Relaxed structures: HfSnSSe3

Biaxial strain was applied to HfSnSSe3 in the (0001) plane. Positive strain is tensile. The atoms and the rest of the lattice relaxed, so that the only stress is the imposed one.

HfSnSSe3 (P3m1), -2% biaxial strain in the (0001) plane, relaxed in r2SCAN+D3(BJ) (VASP):
{"group": "P3m1", "cell": {"a": 3.669, "c": 12.413}, "sites": [["Hf", "1b", "1/3", "2/3", 0.5031], ["S", "1a", 0, 0, 0.8748], ["Se", "1a", 0, 0, 0.3752], ["Se", "1c", "2/3", "1/3", 0.1233], ["Se", "1c", "2/3", "1/3", 0.6307], ["Sn", "1b", "1/3", "2/3", 0.9929]]}

HfSnSSe3 (P3m1), -2% biaxial strain in the (0001) plane, relaxed in PBE+D3(BJ) (VASP):
{"group": "P3m1", "cell": {"a": 3.659, "c": 12.134}, "sites": [["Hf", "1b", "1/3", "2/3", 0.5031], ["S", "1a", 0, 0, 0.87], ["Se", "1a", 0, 0, 0.3702], ["Se", "1c", "2/3", "1/3", 0.1284], ["Se", "1c", "2/3", "1/3", 0.6356], ["Sn", "1b", "1/3", "2/3", 0.9927]]}

HfSnSSe3 (P3m1), -1% biaxial strain in the (0001) plane, relaxed in r2SCAN+D3(BJ) (VASP):
{"group": "P3m1", "cell": {"a": 3.706, "c": 12.344}, "sites": [["Hf", "1b", "1/3", "2/3", 0.5032], ["S", "1a", 0, 0, 0.8751], ["Se", "1a", 0, 0, 0.3757], ["Se", "1c", "2/3", "1/3", 0.123], ["Se", "1c", "2/3", "1/3", 0.6301], ["Sn", "1b", "1/3", "2/3", 0.9929]]}

HfSnSSe3 (P3m1), -1% biaxial strain in the (0001) plane, relaxed in PBE+D3(BJ) (VASP):
{"group": "P3m1", "cell": {"a": 3.697, "c": 12.066}, "sites": [["Hf", "1b", "1/3", "2/3", 0.5032], ["S", "1a", 0, 0, 0.8703], ["Se", "1a", 0, 0, 0.3709], ["Se", "1c", "2/3", "1/3", 0.128], ["Se", "1c", "2/3", "1/3", 0.635], ["Sn", "1b", "1/3", "2/3", 0.9927]]}

HfSnSSe3 (P3m1), +1% biaxial strain in the (0001) plane, relaxed in r2SCAN+D3(BJ) (VASP):
{"group": "P3m1", "cell": {"a": 3.781, "c": 12.198}, "sites": [["Hf", "1b", "1/3", "2/3", 0.5033], ["S", "1a", 0, 0, 0.8756], ["Se", "1a", 0, 0, 0.377], ["Se", "1c", "2/3", "1/3", 0.1223], ["Se", "1c", "2/3", "1/3", 0.6291], ["Sn", "1b", "1/3", "2/3", 0.9928]]}

HfSnSSe3 (P3m1), +1% biaxial strain in the (0001) plane, relaxed in PBE+D3(BJ) (VASP):
{"group": "P3m1", "cell": {"a": 3.771, "c": 11.922}, "sites": [["Hf", "1b", "1/3", "2/3", 0.5033], ["S", "1a", 0, 0, 0.8707], ["Se", "1a", 0, 0, 0.3722], ["Se", "1c", "2/3", "1/3", 0.1273], ["Se", "1c", "2/3", "1/3", 0.6339], ["Sn", "1b", "1/3", "2/3", 0.9926]]}

HfSnSSe3 (P3m1), +2% biaxial strain in the (0001) plane, relaxed in r2SCAN+D3(BJ) (VASP):
{"group": "P3m1", "cell": {"a": 3.819, "c": 12.118}, "sites": [["Hf", "1b", "1/3", "2/3", 0.5033], ["S", "1a", 0, 0, 0.8758], ["Se", "1a", 0, 0, 0.3775], ["Se", "1c", "2/3", "1/3", 0.122], ["Se", "1c", "2/3", "1/3", 0.6286], ["Sn", "1b", "1/3", "2/3", 0.9928]]}

HfSnSSe3 (P3m1), +2% biaxial strain in the (0001) plane, relaxed in PBE+D3(BJ) (VASP):
{"group": "P3m1", "cell": {"a": 3.809, "c": 11.845}, "sites": [["Hf", "1b", "1/3", "2/3", 0.5034], ["S", "1a", 0, 0, 0.871], ["Se", "1a", 0, 0, 0.3728], ["Se", "1c", "2/3", "1/3", 0.127], ["Se", "1c", "2/3", "1/3", 0.6334], ["Sn", "1b", "1/3", "2/3", 0.9925]]}

HfSnSSe3 (P3m1), +2% biaxial strain in the (0001) plane, other dimensions held, relaxed in r2SCAN+D3(BJ) (VASP):
{"group": "P3m1", "cell": {"a": 3.819, "c": 12.272}, "sites": [["Hf", "1b", "1/3", "2/3", 0.5034], ["S", "1a", 0, 0, 0.877], ["Se", "1a", 0, 0, 0.3791], ["Se", "1c", "2/3", "1/3", 0.1205], ["Se", "1c", "2/3", "1/3", 0.6273], ["Sn", "1b", "1/3", "2/3", 0.9927]]}

HfSnSSe3 (P3m1), +2% biaxial strain in the (0001) plane, other dimensions held, relaxed in PBE+D3(BJ) (VASP):
{"group": "P3m1", "cell": {"a": 3.809, "c": 11.997}, "sites": [["Hf", "1b", "1/3", "2/3", 0.5033], ["S", "1a", 0, 0, 0.8724], ["Se", "1a", 0, 0, 0.3741], ["Se", "1c", "2/3", "1/3", 0.1257], ["Se", "1c", "2/3", "1/3", 0.6318], ["Sn", "1b", "1/3", "2/3", 0.9927]]}
